Relaxed structures: Pb6SeTe5

In Pb6SeTe5, one Pb atom in 18 (site 3 of 3) was replaced by Na or Sb. All runs used one cell of 36 atoms, in which the atoms and the lattice relaxed.

Na substituting for Pb (site 3 of 3) in Pb6SeTe5 (P-3m1), 1 in 18, relaxed in r2SCAN (VASP):
{"group": "P31m", "cell": {"a": 7.888, "c": 22.486}, "sites": [["Na", "1a", 0, 0, 0.5711], ["Pb", "1a", 0, 0, 0.0846], ["Pb", "2b", "1/3", "2/3", 0.0846], ["Pb", "2b", "1/3", "2/3", 0.5746], ["Pb", "3c", 0, 0.3308, 0.9131], ["Pb", "3c", 0, 0.3346, 0.4276], ["Pb", "3c", 0, 0.6634, 0.7415], ["Pb", "3c", 0, 0.6687, 0.256], ["Se", "3c", 0, 0.6619, 0.5008], ["Te", "1a", 0, 0, 0.3395], ["Te", "1a", 0, 0, 0.831], ["Te", "2b", "1/3", "2/3", 0.3409], ["Te", "2b", "1/3", "2/3", 0.8308], ["Te", "3c", 0, 0.3328, 0.6605], ["Te", "3c", 0, 0.3339, 0.1705], ["Te", "3c", 0, 0.6661, 0.0008]]}

Na substituting for Pb (site 3 of 3) in Pb6SeTe5 (P-3m1), 1 in 18, relaxed in PBEsol (VASP):
{"group": "P31m", "cell": {"a": 7.78, "c": 22.175}, "sites": [["Na", "1a", 0, 0, 0.5712], ["Pb", "1a", 0, 0, 0.0847], ["Pb", "2b", "1/3", "2/3", 0.0851], ["Pb", "2b", "1/3", "2/3", 0.5753], ["Pb", "3c", 0, 0.331, 0.9136], ["Pb", "3c", 0, 0.3324, 0.428], ["Pb", "3c", 0, 0.6641, 0.7423], ["Pb", "3c", 0, 0.667, 0.2563], ["Se", "3c", 0, 0.6624, 0.5003], ["Te", "1a", 0, 0, 0.3393], ["Te", "1a", 0, 0, 0.8301], ["Te", "2b", "1/3", "2/3", 0.3406], ["Te", "2b", "1/3", "2/3", 0.8301], ["Te", "3c", 0, 0.3329, 0.66], ["Te", "3c", 0, 0.3338, 0.1701], ["Te", "3c", 0, 0.6659, 0.0001]]}
